Computed properties of BaAu4As2 (R-3m)

The starting structure is that of SrCu4As2 (R-3m), with Sr replaced by Ba and Cu replaced by Au.

PBE: plane-wave DFT (VASP), gave the structure
MACE-MPA-0: machine-learned potential, relaxed for itself

Computing times, on virtual CPUs of a shared server
Method | k-points | One run
PBE (VASP) | 9×9×9 | 3.3 min on 1 CPU
revTPSS (VASP) | 9×9×9 | 3.5 min on 4 CPUs
MACE-MPA-0 | n/a | under 1 s on 1 CPU
One run is the wall time to compute the 7-atom cell from scratch, at fixed geometry with those k-points, plus any analysis of its bands, orbitals and charges, which differs between methods.

A machine-learned potential finds that this structure, once disturbed, distorts and gains at least 46 meV per atom. The density of states is a broadened average over interpolated bands, and can be 20% or more from the value at the Fermi level itself.

data_BaAu4As2
_symmetry_space_group_name_H-M 'R-3m'
_symmetry_Int_Tables_number 166
_cell_length_a 4.615
_cell_length_b 4.615
_cell_length_c 25.9
_cell_angle_alpha 90
_cell_angle_beta 90
_cell_angle_gamma 120
loop_
_atom_site_label
_atom_site_fract_x
_atom_site_fract_y
_atom_site_fract_z
As1 0 0 0.2492
Ba1 0 0 0
Au1 0 0 0.4249
Au2 0 0 0.1477

Formation energy (eV/atom): PBE gives −0.321, MACE-MPA-0 gives −0.300
Volume per atom (Å³): PBE gives 22.75, MACE-MPA-0 gives 22.70
Bulk modulus (GPa): MACE-MPA-0 gives 54
Density of states at E_F (states/eV per atom): PBE gives 0.25

It has no band gap in PBE.

At 0 K, MACE-MPA-0 finds a vibration that is very soft or unstable.